Crystal record: Fe9Al2Ga (C2/c)

Fe9Al2Ga was modelled from Fe3Ga (Fm-3m) by replacing 66.7% of the Ga by Al in an ordered pattern, then rearranging the Al and Ga atoms into a pattern of space group C2/c.

Method
We optimised the atoms and lattice with plane-wave PBEsol in our DFT code, keeping the symmetry. We then ran the hybrid HSE06 (our DFT code) on the result. For comparison we relaxed it with the machine-learned potential MACE-MPA-0.

Computing times, on virtual CPUs of a shared AMD EPYC server
Method | k-points | One run
PBEsol (our DFT code) | 5×6×6 | 2.5 min on 4 CPUs
r2SCAN (VASP) | 5×6×6 | not given
HSE06 (our DFT code) | 5×6×6 | 8.8 min on 16 CPUs
HSEsol (our DFT code) | 5×6×6 | 7.1 min on 16 CPUs
MACE-MPA-0 | n/a | under 1 s on 1 CPU
PBEsol+DMFT (w2dynamics) | 6×6×6 | not given
One run is the wall time to compute the 24-atom cell from scratch, at fixed geometry with those k-points, plus any analysis of its bands, orbitals and charges, which differs between methods. DMFT's k-points and times are for primitive cells, which can have fewer atoms, and one run covers its bands and all the iterations of its loop.

HSE06 tends to make a metal's bands too wide and its moments too large, so a GGA is often nearer to measurement. The density of states is a broadened average over interpolated bands, and can be 20% or more from the value at the Fermi level itself. The spins were started parallel, and another order may lie lower.

Properties
Property | PBEsol | HSE06 | MACE-MPA-0
Formation energy (eV/atom) | −0.168 | n/a | −0.173
Spin moment per atom (μB) | 1.46 | 2.01 | n/a
Volume per atom (Å³) | 11.35 | n/a | 12.15
Bulk modulus (GPa) | n/a | n/a | 171
Density of states within 0.4 eV of E_F (states/eV per atom) | 1.03 | 0.36 | n/a

It has no band gap in PBEsol, and the states at the Fermi level are mainly Fe d. It has none in HSE06 or HSEsol either. Dynamical mean-field theory (PBEsol+DMFT in w2dynamics; U = 6.6 eV and J = 0.82 eV on Fe d) describes the paramagnet at 600 K. Such results depend on U and J. The paramagnet is a bad metal, in which d electrons of Fe scatter too strongly to form quasiparticles, so it has no mass enhancement. It has unscreened d moments of up to 2.2 μB.

Stability
At 0 K, MACE-MPA-0 finds no imaginary vibration at the zone centre.

Structure
{"space_group": "C2/c (No. 15)", "abc_angstrom": [6.937, 12.013, 6.937], "angles": [90, 109.47, 90], "sites": [["Fe", "8f", 0.2482, 0.5839, 0.0004], ["Fe", "4c", 0.25, 0.25, 0], ["Fe", "8f", 0.1246, 0.0831, 0.1244], ["Fe", "8f", 0.1256, 0.4167, 0.1254], ["Fe", "8f", 0.1248, 0.2497, 0.6251], ["Al", "4e", 0, 0.2499, 0.25], ["Al", "4e", 0, 0.5834, 0.25], ["Ga", "4e", 0, 0.0832, 0.75]]}